Magnetic moments of CsFeMo2O8 (P-3m1)

The starting structure is Materials Project mp-1104989.

Method
VASP relaxed the atoms and the lattice in PBE+U, with PBE PAW potentials (O, Fe_pv, Mo_pv, Cs_sv), a 520 eV cutoff, Gaussian smearing of 0.05 eV, U = 5.3 eV on Fe d, U = 4.38 eV on Mo d and 5×5×3 k-points along the computed cell's own vectors. r2SCAN was run once at that geometry, with no U, from the same starting spins. The spins are collinear and spin–orbit coupling is left out, so no moment has an orbital part. An atom's moment is the part within a sphere round it, so the atoms' moments needn't add up to the cell's. In a test, such moments on V to Ni lay typically 0.2 to 0.4 μB from measured ordered moments. In a test, a search of spin orders like the one below ended with antiparallel spins for three in four known antiferromagnets, and with parallel ones for seven in eight ferromagnets.

Computing times, on virtual CPUs of a shared Intel Xeon server
Method | k-points | Work | Runs | Total CPU time
PBE+U (VASP) | 5×5×3 | 1 cell of 12 atoms, relaxed | 7 | 2.2 h
r2SCAN (VASP) | 5×5×3 | 1 cell of 12 atoms, fixed geometry | 1 | 9.9 min
A total includes any relaxation, mostly from another method's geometry, and further runs for band edges, spin states, other properties or references, whose cells and meshes can differ.

The PBE+U formation energy is against the pure elements, each relaxed by the same method but with no U on Fe or Mo. It includes the fitted corrections of Wang et al. (2021) that the Materials Project uses: −0.687 eV for each O, −2.256 eV for each Fe and −3.202 eV for each Mo. In a test on known compounds, such values lay typically 0.05 eV per atom from measured enthalpies, and over 0.18 in one case of ten. It doesn't show whether the crystal is stable against other compounds.

Structure
The crystal is trigonal, P-3m1 (No. 164), with a = 5.768 Å, c = 8.312 Å. These and the sites are of the conventional cell, and the computed one has 12 atoms.

Element | Site | Position | Spin moment in PBE+U (μB) | Spin moment in r2SCAN (μB)
O | 2d | 1/3, 2/3, 0.4156 | 0.01 | 0.02
O | 6i | 0.1628, 0.3256, 0.1430 | 0.06 | 0.09
Fe | 1a | 0, 0, 0 | 4.35 | 4.18
Mo | 2d | 1/3, 2/3, 0.2080 | 0.08 | 0.07
Cs | 1b | 0, 0, 1/2 | 0.00 | 0.00

Results
Property | Method and value
Net spin moment of the 12-atom cell | PBE+U gives 5.00 μB, r2SCAN gives 5.00 μB
Formation energy | PBE+U gives −2.096 eV/atom
Volume | PBE+U gives 19.96 Å³ per atom

In PBE+U the state given has parallel spins, and a gap at the computed k-points. Its spins started with sizes of 5 μB on Fe and 1 μB on Mo. The crystal was first relaxed from a start with parallel spins, and two other patterns of signs were then tried at that geometry. The first state is the one given. The nearest other had antiparallel spins that cancel, and lay within 1 meV per atom of Fe of it, above or below. So small a difference leaves the true order open. The relaxation kept the symmetry of the atoms and their starting spins. Any distortions of under 0.02 Å were then averaged out.

Experiment
The measured lattice constant a is 5.6051 Å (Crystallography Reports 55(4), 2010), while PBE+U gives 5.768 Å. The measured lattice constant c is 8.0118 Å (Crystallography Reports 55(4), 2010), while PBE+U gives 8.312 Å.